Monoclinic InBAlN3 from first principles

InBAlN3 was built from InGaAlN3 (P21; itself made from InGa2N3 by substitution) by replacing Ga by B.

The geometry is from PBEsol (VASP, 520 eV cutoff) under symmetry constraints. Single-point runs followed with the hybrid HSE06 (VASP) and r2SCAN (VASP). Values from the machine-learned potential PET-OMat-S+D3(BJ) follow a separate relaxation.

Computing times, on virtual CPUs of a shared server
Method | k-points | One run
PBEsol (VASP) | 5×5×5 | 1.7 min on 1 CPU
r2SCAN (VASP) | 5×5×5 | 2.4 min on 2 CPUs
HSE06 (VASP) | 3×3×3 | 4.3 min on 4 CPUs
PET-OMat-S+D3(BJ) | n/a | under 1 s on 1 CPU
One run is the wall time to compute the 12-atom cell from scratch, at fixed geometry with those k-points, plus any analysis of its bands, orbitals and charges, which differs between methods.

The HSE06 k-mesh misses a band edge, which was reached by a step of 0.28 eV along the PBEsol bands. In PBEsol, the valence edge lies off the points of symmetry and was only roughly located, which at times puts the hole mass 10% or more off.

Monoclinic, P21 (No. 4), with a = 5.321 Å, b = 4.838 Å, c = 5.325 Å, β = 119.8°
N 2a (0.409, 0.826, 0.037), 2a (0.380, 0.377, 0.302), 2a (0.039, 0.428, 0.743)
Al 2a (0.343, 0.991, 0.323)
B 2a (0.357, 0.487, 0.011)
In 2a (0.010, 0.979, 0.687)

Al has 4 N at 1.88 to 1.90 Å; In has 4 N at 2.14 to 2.19 Å; B has 4 N at 1.58 to 1.65 Å.

At 0 K, PBEsol finds no imaginary vibration at the zone centre.

Property | Method and value
Band gap (eV) | PBEsol gives 2.32, HSE06 gives 3.60, r2SCAN gives 2.79
Formation energy (eV/atom) | PBEsol gives −0.795, PET-OMat-S+D3(BJ) gives −0.806
Volume per atom (Å³) | PBEsol gives 9.91, PET-OMat-S+D3(BJ) gives 9.92
Bulk modulus (GPa) | PET-OMat-S+D3(BJ) gives 215
Harmonic-mean electron mass (m_e) | PBEsol gives 0.370, r2SCAN gives 0.376
Harmonic-mean hole mass (m_e) | PBEsol gives 0.94, r2SCAN gives 0.95

In PBEsol the gap is indirect; the valence edge is mainly N p; the conduction edge is mainly N s, N p and In s.